Mn2PtNi5 (P4/mmm)

This crystal was modelled from Fe2PtNi5 (P4/mmm; itself made from Ni3Fe by substitution) by replacing Fe by Mn.

How was it computed?
The geometry is from PBEsol (Quantum ESPRESSO, 45 Ry cutoff) under symmetry constraints. Single-point runs followed with r2SCAN (VASP). Values from the machine-learned potential PET-OMat-S and AM05 (VASP) follow a separate relaxation.

Computing times, on virtual CPUs of a shared server
Method | k-points | One run
PBEsol (Quantum ESPRESSO) | 10×10×5 | 4.8 min on 8 CPUs
AM05 (VASP) | 10×10×5 | not given
r2SCAN (VASP) | 10×10×5 | not given
PET-OMat-S | n/a | under 1 s on 1 CPU
One run is the wall time to compute the 8-atom cell from scratch, at fixed geometry with those k-points, plus any analysis of its bands, orbitals and charges, which differs between methods.

The density of states is a broadened average over interpolated bands, and can be 20% or more from the value at the Fermi level itself. The formation energy's elemental references include antiferromagnetic fcc Mn. Bulk Mn2PtNi5 was computed with parallel spins. At its relaxed geometry under PBEsol, one antiparallel start ends about 160 meV per magnetic atom higher, and no other order was tried.

What does the calculation predict?
Property | Method and value
Formation energy (eV/atom) | PBEsol gives −0.139, PET-OMat-S gives −0.182, AM05 gives −0.131
Spin moment per atom (μB) | PBEsol gives 1.18, r2SCAN gives 1.35, AM05 gives 1.15
Volume per atom (Å³) | PBEsol gives 11.46, PET-OMat-S gives 11.93, AM05 gives 11.41
Bulk modulus (GPa) | PET-OMat-S gives 167
Density of states at E_F (states/eV per atom) | PBEsol gives 1.02, r2SCAN gives 0.47, AM05 gives 1.11

It has no band gap in PBEsol, and the states at the Fermi level are mainly Ni d and Mn d.

What is known of its stability?
At 0 K, PET-OMat-S finds no imaginary vibration in a supercell of 32 atoms.

Where are the atoms?
data_Mn2PtNi5
_symmetry_space_group_name_H-M 'P4/mmm'
_symmetry_Int_Tables_number 123
_cell_length_a 3.59
_cell_length_b 3.59
_cell_length_c 7.113
_cell_angle_alpha 90
_cell_angle_beta 90
_cell_angle_gamma 90
loop_
_atom_site_label
_atom_site_fract_x
_atom_site_fract_y
_atom_site_fract_z
Mn1 0 0 0
Mn2 0 0 0.5
Ni1 0 0.5 0.2398
Ni2 0.5 0.5 0
Pt1 0.5 0.5 0.5